BaWS4 (I41/amd)

BaWS4 was derived from BaWO4 (I41/amd) by replacing O by S.

How was it computed?
r2SCAN: meta-GGA DFT, gave the structure
HSE06: hybrid DFT, relaxed for itself
PBEsol: plane-wave DFT, relaxed for itself
PET-MAD-S 1.6: machine-learned potential, relaxed for itself

Computing times, on virtual CPUs of a shared AMD EPYC server
Method | k-points | One run
r2SCAN | 5×5×5 | 58 s on 1 CPU
PBEsol | 5×5×5 | 31 s on 1 CPU
r2SCAN (second run) | 5×5×5 | 69 s on 2 CPUs
RS-DDH | 3×3×3 | 51 s on 2 CPUs
HSE06 | 3×3×3 | 46 s on 2 CPUs
PET-MAD-S 1.6 | n/a | under 1 s on 1 CPU
One run is the wall time to compute the 12-atom cell from scratch, at fixed geometry with those k-points, plus any analysis of its bands, orbitals and charges, which differs between methods. One run of RS-DDH leaves out the run for its permittivity. Semilocal runs correct the energies, forces and stresses of HSE06 for a coarse k-mesh, and a single run's time leaves them out.

Spin-orbit coupling is left out of the properties listed below, though the crystal holds W. The formation energy's elemental references include the S8 molecule. The HSE06 k-mesh is coarse, which can put its gap about 0.05 eV off.

Where are the atoms?
{"space_group": "I41/amd (No. 141, origin choice 1)", "abc_angstrom": [9.867, 9.867, 7.986], "angles": [90, 90, 90], "sites": [["S", "16h", 0.3217, 0, 0.0868], ["Ba", "4a", 0, 0, 0], ["W", "4b", 0, 0, 0.5]]}

What is known of its stability?
At 0 K, r2SCAN finds it unstable, with imaginary vibration at the zone centre (down to 36i cm⁻¹).

What does the calculation predict?
Property | Method and value
Band gap (eV) | r2SCAN gives 1.75, HSE06 gives 2.35, PBEsol gives 1.41
Formation energy (eV/atom) | r2SCAN gives −1.281, HSE06 gives −1.153, PBEsol gives −1.054
Volume per atom (Å³) | r2SCAN gives 32.39, HSE06 gives 32.69, PBEsol gives 31.08, PET-MAD-S 1.6 gives 32.18
Mean static permittivity | r2SCAN gives 8.5, PBEsol gives 9.2
Bulk modulus (GPa) | PET-MAD-S 1.6 gives 27
Harmonic-mean electron mass (m_e) | r2SCAN gives 0.649, HSE06 gives 0.640, PBEsol gives 0.595
Harmonic-mean hole mass (m_e) | r2SCAN gives 2.40, HSE06 gives 2.26, PBEsol gives 2.20

In r2SCAN the gap is nearly direct; the valence edge is mainly S p.